Relaxed structures: Y2ZnSn

In Y2ZnSn, one Sn atom in 8 was replaced by As or In. All runs used one cell of 32 atoms, in which the atoms and the lattice relaxed.

Y2ZnSn (P-1), relaxed in r2SCAN:
{"group": "P-1", "cell": {"a": 4.223, "b": 6.0, "c": 8.604, "alpha": 71.41, "beta": 89.98, "gamma": 89.97}, "sites": [["Sn", "2i", 0.25, 0.6292, 0.7125], ["Y", "2i", 0.2499, 0.1986, 0.5746], ["Y", "2i", 0.2501, 0.7221, 0.0647], ["Zn", "2i", 0.2502, 0.1312, 0.2093]]}

Y2ZnSn (P-1), relaxed in PBEsol:
{"group": "P-1", "cell": {"a": 4.208, "b": 5.967, "c": 8.431, "alpha": 69.92, "beta": 89.99, "gamma": 89.99}, "sites": [["Sn", "2i", 0.2499, 0.6296, 0.7116], ["Y", "2i", 0.2501, 0.2012, 0.5788], ["Y", "2i", 0.2503, 0.7273, 0.0643], ["Zn", "2i", 0.25, 0.135, 0.2086]]}

Y2ZnSn (P-1), relaxed in HSE06:
{"group": "P-1", "cell": {"a": 4.233, "b": 6.002, "c": 8.637, "alpha": 71.69, "beta": 89.99, "gamma": 89.98}, "sites": [["Sn", "2i", 0.2501, 0.6298, 0.7125], ["Y", "2i", 0.2498, 0.7191, 0.0665], ["Y", "2i", 0.2499, 0.2004, 0.5724], ["Zn", "2i", 0.2501, 0.131, 0.209]]}

As substituting for Sn in Y2ZnSn (P-1), 1 in 8, relaxed in r2SCAN:
32
Lattice="-2.8144 -4.1914 8.1027 3.1514 4.1925 8.1736 -5.9693 8.3864 -0.0698" pbc="T T T"
Zn -1.342 1.045 1.679
Sn -3.001 3.144 2.317
Y 0.06 3.144 3.429
Y -5.992 7.32 3.403
Y -2.806 1.051 4.649
Y -2.807 5.227 4.665
Sn -5.78 5.235 5.736
Sn 0.209 1.046 5.787
Sn 0.214 5.24 5.788
Zn -1.443 -1.062 6.414
Zn -1.443 3.134 6.438
Zn -1.464 7.354 6.393
Y -4.271 -1.045 7.564
Y 1.664 3.135 7.615
Y -4.309 3.157 7.566
Y -4.311 7.335 7.589
Y -7.268 5.306 8.634
Y -1.355 5.278 8.635
Y -1.3 0.976 8.689
Y -1.351 9.407 8.654
Zn -4.156 1.053 9.787
Zn -4.21 5.264 9.799
Zn -4.211 9.415 9.792
Sn -5.85 3.137 10.422
As -5.834 7.34 10.412
Sn 0.114 3.154 10.47
Y -2.849 7.339 11.539
Y -2.832 3.167 11.577
Y 0.337 0.978 12.742
Y -5.631 5.324 12.682
Sn -2.621 5.254 13.911
Zn -4.278 7.347 14.524

As substituting for Sn in Y2ZnSn (P-1), 1 in 8, relaxed in PBEsol:
32
Lattice="-2.8645 -4.1692 7.9248 3.064 4.1699 7.9442 -5.9282 8.3389 -0.0186" pbc="T T T"
Zn -1.367 1.037 1.646
Sn -3.002 3.127 2.292
Y 0.061 3.128 3.313
Y -5.96 7.273 3.332
Y -2.853 1.044 4.583
Y -2.849 5.196 4.602
Sn 0.16 1.036 5.624
Sn -5.787 5.202 5.633
Sn 0.166 5.212 5.638
Zn -1.498 7.319 6.247
Zn -1.482 -1.062 6.251
Zn -1.467 3.112 6.3
Y -4.281 -1.043 7.414
Y -4.316 3.139 7.426
Y 1.62 3.113 7.415
Y -4.333 7.295 7.434
Y -1.445 5.249 8.427
Y -1.383 0.957 8.474
Y -7.307 5.287 8.478
Y -1.439 9.361 8.453
Zn -4.229 1.047 9.58
Zn -4.281 5.235 9.587
Zn -4.282 9.359 9.578
Sn -5.897 3.123 10.227
Sn 0.021 3.134 10.209
As -5.868 7.298 10.201
Y -2.884 3.151 11.286
Y -2.904 7.296 11.258
Y 0.207 0.96 12.442
Y -5.717 5.31 12.441
Sn -2.717 5.226 13.59
Zn -4.347 7.312 14.224

As substituting for Sn in Y2ZnSn (P-1), 1 in 8, relaxed in HSE06:
32
Lattice="-2.8032 -4.2016 8.1388 3.1675 4.2015 8.2194 -5.9741 8.4055 -0.0806" pbc="T T T"
Zn -1.339 1.046 1.683
Sn -2.996 3.151 2.324
Y -5.986 7.335 3.429
Y 0.065 3.152 3.464
Y -2.805 1.053 4.651
Y -2.806 5.242 4.664
Sn 0.216 1.049 5.815
Sn -5.774 5.247 5.755
Sn 0.221 5.253 5.814
Zn -1.431 -1.063 6.446
Zn -1.451 7.369 6.422
Zn -1.437 3.144 6.471
Y -4.273 -1.05 7.581
Y 1.663 3.142 7.64
Y -4.313 3.168 7.579
Y -4.307 7.353 7.602
Y -1.276 0.976 8.746
Y -7.251 5.319 8.676
Y -1.329 5.292 8.693
Y -1.326 9.421 8.709
Zn -4.141 1.055 9.824
Zn -4.198 5.283 9.841
Zn -4.198 9.429 9.833
Sn -5.836 3.144 10.458
Sn 0.136 3.158 10.523
As -5.828 7.355 10.458
Y -2.811 3.177 11.646
Y -2.826 7.354 11.61
Y -5.618 5.331 12.721
Y 0.354 0.98 12.795
Sn -2.6 5.264 13.977
Zn -4.258 7.36 14.592

In substituting for Sn in Y2ZnSn (P-1), 1 in 8, relaxed in r2SCAN:
32
Lattice="-2.8555 -4.2337 8.1027 3.151 4.2358 8.1583 -6.0102 8.4721 -0.0534" pbc="T T T"
Zn -1.399 1.061 1.692
Sn -3.054 3.179 2.311
Y -6.025 7.416 3.395
Y -0.02 3.177 3.456
Y -2.837 1.062 4.649
Y -2.837 5.298 4.642
Sn -5.81 5.299 5.733
Sn 0.19 1.059 5.791
Sn 0.184 5.297 5.799
Zn -1.464 -1.057 6.423
Zn -1.468 3.175 6.414
Zn -1.474 7.411 6.422
Y -4.34 -1.061 7.563
Y -4.333 3.176 7.563
Y 1.671 3.18 7.627
Y -4.336 7.416 7.566
Y -1.37 1.063 8.645
Y -7.386 5.297 8.581
Y -1.374 5.289 8.65
Y -1.381 9.537 8.641
Zn -4.252 1.06 9.797
Zn -4.243 5.295 9.791
Zn -4.249 9.535 9.79
Sn -5.903 3.183 10.405
In -5.9 7.412 10.411
Sn 0.107 3.174 10.476
Y -2.878 3.177 11.555
Y -2.882 7.414 11.555
Y 0.312 1.064 12.817
Y -5.696 5.288 12.755
Sn -2.663 5.292 13.898
Zn -4.325 7.416 14.508

In substituting for Sn in Y2ZnSn (P-1), 1 in 8, relaxed in PBEsol:
32
Lattice="-2.9665 -4.247 7.8273 3.0221 4.2474 7.7917 -5.9914 8.4963 0.0361" pbc="T T T"
Zn -1.439 1.065 1.647
Sn -3.073 3.188 2.267
Y -0.034 3.186 3.284
Y -6.018 7.442 3.318
Y -2.936 5.308 4.544
Y -2.934 1.067 4.553
Sn 0.105 1.065 5.568
Sn -5.877 5.311 5.59
Sn 0.098 5.314 5.565
Zn -1.52 -1.059 6.227
Zn -1.531 3.187 6.19
Zn -1.536 7.432 6.19
Y -4.396 -1.062 7.332
Y -4.398 3.173 7.325
Y 1.596 3.194 7.301
Y -4.388 7.44 7.343
Y -1.531 1.079 8.334
Y -1.536 5.306 8.327
Y -1.54 9.563 8.313
Y -7.527 5.293 8.354
Zn -4.409 1.059 9.469
Zn -4.409 5.307 9.461
Zn -4.407 9.563 9.47
Sn -6.036 3.179 10.088
Sn -0.041 3.194 10.069
In -6.047 7.433 10.092
Y -2.999 3.178 11.1
Y -3.006 7.434 11.089
Y 0.083 1.078 12.347
Y -5.91 5.294 12.372
Sn -2.863 5.303 13.373
Zn -4.513 7.433 13.978

In substituting for Sn in Y2ZnSn (P-1), 1 in 8, relaxed in HSE06:
32
Lattice="-2.844 -4.2491 8.1406 3.1655 4.2494 8.2052 -6.0121 8.5003 -0.0642" pbc="T T T"
Zn -1.395 1.064 1.697
Sn -3.047 3.19 2.312
Y -6.015 7.439 3.418
Y -0.008 3.187 3.493
Y -2.835 5.313 4.64
Y -2.837 1.069 4.651
Sn 0.194 1.061 5.821
Sn -5.809 5.316 5.754
Sn 0.187 5.314 5.83
Zn -1.458 3.185 6.445
Zn -1.46 -1.061 6.457
Zn -1.47 7.436 6.456
Y -4.345 -1.065 7.577
Y -4.333 3.186 7.579
Y -4.339 7.441 7.579
Y 1.669 3.191 7.656
Y -7.364 5.304 8.629
Y -1.343 1.074 8.704
Y -1.347 5.297 8.71
Y -1.355 9.576 8.7
Zn -4.233 1.062 9.839
Zn -4.224 5.31 9.833
Zn -4.232 9.566 9.831
In -5.877 7.435 10.447
Sn -5.881 3.189 10.451
Sn 0.131 3.186 10.536
Y -2.855 3.187 11.63
Y -2.855 7.437 11.632
Y -5.682 5.305 12.79
Y 0.325 1.065 12.866
Sn -2.648 5.31 13.968
Zn -4.306 7.44 14.576
